Relaxed structures: Ba2MgGe2O7

In Ba2MgGe2O7, one O atom in 14 (next to 1 Ge) was replaced by S or Cl. All runs used one cell of 24 atoms, in which the atoms and the lattice relaxed.

Ba2MgGe2O7 (P-421m), relaxed in HSE06:
{"group": "P-42_1m", "cell": {"a": 8.391, "c": 5.567}, "sites": [["Ba", "4e", 0.1658, 0.6658, 0.4905], ["Ge", "4e", 0.1408, 0.3592, 0.9574], ["Mg", "2a", 0, 0, 0], ["O", "2c", 0, 0.5, 0.8383], ["O", "4e", 0.1387, 0.3613, 0.2672], ["O", "8f", 0.0799, 0.183, 0.8152]]}

Ba2MgGe2O7 (P-421m), relaxed in HISS:
{"group": "P-42_1m", "cell": {"a": 8.363, "c": 5.538}, "sites": [["Ba", "4e", 0.1654, 0.6654, 0.4909], ["Ge", "4e", 0.1405, 0.3595, 0.9577], ["Mg", "2a", 0, 0, 0], ["O", "2c", 0, 0.5, 0.8413], ["O", "4e", 0.1385, 0.3615, 0.2669], ["O", "8f", 0.0797, 0.1839, 0.8167]]}

S substituting for O (next to 1 Ge) in Ba2MgGe2O7 (P-421m), 1 in 14, relaxed in HSE06:
24
Lattice="-0.0362 0.0362 5.7202 8.4485 -0.0453 -0.0548 -0.0453 8.4485 0.0548" pbc="T T T"
Ge 7.223 5.382 0.246
Ge 1.15 3.051 0.489
O 8.391 4.213 1.012
O 5.727 4.874 1.024
O 7.731 6.878 1.024
O 0.654 1.519 1.177
O 2.682 3.547 1.177
O 5.403 1.078 1.43
O 3.079 7.248 1.485
Ba 2.962 1.239 2.623
Ba 6.787 2.861 2.831
Ba 5.609 6.996 2.804
Ba 1.295 5.863 2.885
S 1.142 3.06 4.085
O 7.185 5.42 4.24
O 6.87 0.684 4.619
O 4.852 2.668 4.699
O 3.472 5.78 4.673
O 1.488 7.798 4.754
O 4.184 8.421 4.78
Ge 5.392 1.163 5.419
Ge 2.994 7.258 5.474
Mg -0.018 0.087 5.707
Mg 4.114 4.22 5.707

S substituting for O (next to 1 Ge) in Ba2MgGe2O7 (P-421m), 1 in 14, relaxed in PBEsol:
24
Lattice="-0.0381 0.0381 5.669 8.4224 -0.0495 -0.0572 -0.0495 8.4224 0.0572" pbc="T T T"
Ge 7.192 5.367 0.233
Ge 1.148 3.039 0.509
O 8.356 4.203 1.04
O 5.689 4.858 1.023
O 7.702 6.87 1.023
O 0.641 1.507 1.222
O 2.679 3.545 1.222
O 5.389 1.067 1.436
O 3.07 7.22 1.493
Ba 2.957 1.229 2.62
Ba 6.769 2.855 2.803
Ba 5.584 6.975 2.762
Ba 1.282 5.84 2.86
S 1.139 3.047 4.051
O 7.167 5.392 4.165
O 6.868 0.703 4.54
O 4.806 2.655 4.622
O 3.434 5.741 4.597
O 1.482 7.803 4.68
O 4.197 8.362 4.707
Ge 5.383 1.159 5.364
Ge 2.978 7.226 5.421
Mg -0.011 0.106 5.652
Mg 4.08 4.198 5.652

S substituting for O (next to 1 Ge) in Ba2MgGe2O7 (P-421m), 1 in 14, relaxed in r2SCAN:
24
Lattice="-0.0358 0.0358 5.7177 8.4412 -0.0477 -0.0543 -0.0477 8.4412 0.0543" pbc="T T T"
Ge 7.212 5.379 0.236
Ge 1.147 3.049 0.503
O 8.377 4.213 1.018
O 5.712 4.869 1.014
O 7.721 6.878 1.014
O 0.638 1.521 1.2
O 2.676 3.559 1.2
O 5.406 1.067 1.431
O 3.082 7.232 1.485
Ba 2.966 1.231 2.634
Ba 6.782 2.862 2.824
Ba 5.599 6.991 2.798
Ba 1.287 5.855 2.879
S 1.148 3.049 4.1
O 7.186 5.404 4.225
O 6.872 0.688 4.604
O 4.829 2.658 4.694
O 3.461 5.765 4.658
O 1.491 7.809 4.748
O 4.194 8.397 4.776
Ge 5.394 1.158 5.416
Ge 2.991 7.244 5.47
Mg -0.015 0.098 5.703
Mg 4.099 4.212 5.703

S substituting for O (next to 1 Ge) in Ba2MgGe2O7 (P-421m), 1 in 14, relaxed in HISS:
24
Lattice="-0.0367 0.0367 5.6919 8.419 -0.0462 -0.0554 -0.0462 8.419 0.0554" pbc="T T T"
Ge 7.2 5.359 0.24
Ge 1.143 3.043 0.49
O 8.36 4.199 0.993
O 5.712 4.856 1.005
O 7.703 6.847 1.005
O 0.648 1.524 1.172
O 2.662 3.539 1.172
O 5.384 1.068 1.418
O 3.072 7.221 1.474
Ba 2.954 1.232 2.62
Ba 6.761 2.856 2.813
Ba 5.585 6.974 2.788
Ba 1.284 5.844 2.868
S 1.138 3.049 4.074
O 7.165 5.394 4.218
O 6.841 0.686 4.6
O 4.827 2.648 4.683
O 3.454 5.765 4.656
O 1.493 7.778 4.739
O 4.175 8.384 4.771
Ge 5.372 1.154 5.392
Ge 2.986 7.234 5.447
Mg -0.017 0.092 5.678
Mg 4.094 4.203 5.678

Cl substituting for O (next to 1 Ge) in Ba2MgGe2O7 (P-421m), 1 in 14, spin-polarized, relaxed in HSE06:
24
Lattice="0.0313 -0.0313 5.7834 8.414 0.0121 0.0455 0.0121 8.414 -0.0455" pbc="T T T"
Mg 0.009 0.05 0.045
Mg 4.163 4.204 0.045
Ge 7.278 5.361 0.222
Ge 1.306 2.907 0.578
O 0.025 4.188 0.929
O 5.779 4.863 1.017
O 7.776 6.86 1.017
O 0.605 1.444 1.352
O 2.769 3.608 1.352
O 3.129 7.274 1.43
O 5.353 1.096 1.475
Ba 2.979 1.234 2.822
Ba 6.754 2.859 2.815
Ba 1.366 5.873 2.769
Ba 5.69 6.949 2.78
Cl 1.031 3.182 3.855
O 7.238 5.401 4.28
O 3.502 5.672 4.726
O 1.629 7.8 4.733
O 6.955 0.723 4.771
O 4.827 2.596 4.778
O 4.347 8.292 4.773
Ge 5.435 1.125 5.526
Ge 3.1 7.192 5.481

Cl substituting for O (next to 1 Ge) in Ba2MgGe2O7 (P-421m), 1 in 14, spin-polarized, relaxed in PBEsol:
24
Lattice="0.0243 -0.0243 5.7222 8.3905 0.0078 0.0348 0.0078 8.3905 -0.0348" pbc="T T T"
Mg 0.015 0.069 0.038
Mg 4.13 4.184 0.038
Ge 7.25 5.347 0.201
Ge 1.302 2.897 0.599
O 0.014 4.185 0.968
O 5.742 4.849 1.004
O 7.749 6.855 1.004
O 0.59 1.428 1.389
O 2.772 3.609 1.389
O 3.125 7.249 1.444
O 5.341 1.082 1.478
Ba 5.662 6.936 2.717
Ba 2.976 1.223 2.806
Ba 6.741 2.855 2.785
Ba 1.352 5.849 2.75
Cl 1.037 3.162 3.863
O 7.222 5.375 4.185
O 3.437 5.638 4.645
O 6.952 0.77 4.68
O 4.766 2.586 4.69
O 1.621 7.823 4.655
O 4.365 8.233 4.7
Ge 3.077 7.17 5.423
Ge 5.419 1.13 5.458

Cl substituting for O (next to 1 Ge) in Ba2MgGe2O7 (P-421m), 1 in 14, spin-polarized, relaxed in r2SCAN:
24
Lattice="0.0344 -0.0344 5.7786 8.4001 0.0175 0.05 0.0175 8.4001 -0.05" pbc="T T T"
Mg 0.01 0.061 0.045
Mg 4.148 4.199 0.045
Ge 7.274 5.353 0.205
Ge 1.319 2.89 0.589
O 0.033 4.176 0.923
O 5.771 4.854 1
O 7.772 6.856 1
O 0.584 1.442 1.377
O 2.767 3.625 1.377
O 3.14 7.26 1.43
O 5.349 1.086 1.48
Ba 2.979 1.23 2.848
Ba 6.745 2.865 2.809
Ba 1.361 5.864 2.759
Ba 5.68 6.946 2.758
Cl 1.03 3.178 3.888
O 7.237 5.389 4.255
O 3.486 5.65 4.708
O 1.642 7.811 4.722
O 6.959 0.74 4.758
O 4.797 2.584 4.772
O 4.37 8.257 4.767
Ge 5.434 1.123 5.524
Ge 3.104 7.175 5.474

Cl substituting for O (next to 1 Ge) in Ba2MgGe2O7 (P-421m), 1 in 14, spin-polarized, relaxed in HISS:
24
Lattice="0.0382 -0.0382 5.7554 8.3783 0.0191 0.0555 0.0191 8.3783 -0.0555" pbc="T T T"
Mg 0.008 0.052 0.049
Mg 4.147 4.19 0.049
Ge 7.261 5.335 0.214
Ge 1.313 2.886 0.572
O 0.04 4.159 0.887
O 5.772 4.841 1
O 7.755 6.824 1
O 0.597 1.451 1.348
O 2.748 3.601 1.348
O 3.129 7.248 1.416
O 5.329 1.089 1.471
Ba 1.362 5.85 2.746
Ba 2.967 1.232 2.834
Ba 6.727 2.856 2.801
Ba 5.669 6.927 2.761
Cl 1.02 3.179 3.839
O 7.22 5.376 4.257
O 3.498 5.648 4.707
O 1.645 7.767 4.712
O 6.929 0.72 4.762
O 4.81 2.573 4.767
O 4.344 8.252 4.759
Ge 5.417 1.114 5.507
Ge 3.104 7.16 5.451
